Relaxed structures: NbCoCu

The amount of Mn in NbCoCu was varied, by putting it in place of one Nb atom in cells of 36, 24 and 12 atoms. In each cell the atoms and the lattice relaxed.

Mn substituting for Nb in NbCoCu (Imma), 12.5% Mn, spin-polarized, relaxed in PBEsol:
{"group": "Fmm2", "cell": {"a": 9.35, "b": 9.636, "c": 13.444}, "sites": [["Co", "8c", 0, 0.1246, 0.4994], ["Co", "8c", 0, 0.1256, 0.0005], ["Co", "16e", 0.2482, 0.1242, 0.7502], ["Cu", "8d", 0.124, 0, 0.1268], ["Cu", "8d", 0.1254, 0, 0.6238], ["Cu", "16e", 0.1248, 0.25, 0.875], ["Mn", "4a", 0, 0, 0.8058], ["Nb", "4a", 0, 0, 0.3224], ["Nb", "8b", 0.25, 0.25, 0.0631], ["Nb", "8c", 0, 0.2471, 0.6895], ["Nb", "8d", 0.2353, 0, 0.9326]]}

Mn substituting for Nb in NbCoCu (Imma), 25% Mn, spin-polarized, relaxed in PBEsol:
12
Lattice="0 4.6389 0 4.7838 0 0 0 0 -6.7319" pbc="T T T"
Cu 2.392 2.323 -6.723
Cu 2.392 4.636 -6.723
Nb 0 3.479 -5.827
Co 1.206 1.16 -5.041
Co 3.578 1.16 -5.041
Mn 2.392 3.479 -4.21
Cu 0 2.325 -3.362
Cu 0 4.634 -3.362
Nb 2.392 1.16 -2.63
Co 1.199 3.479 -1.685
Co 3.585 3.479 -1.685
Nb 0 1.16 -0.836
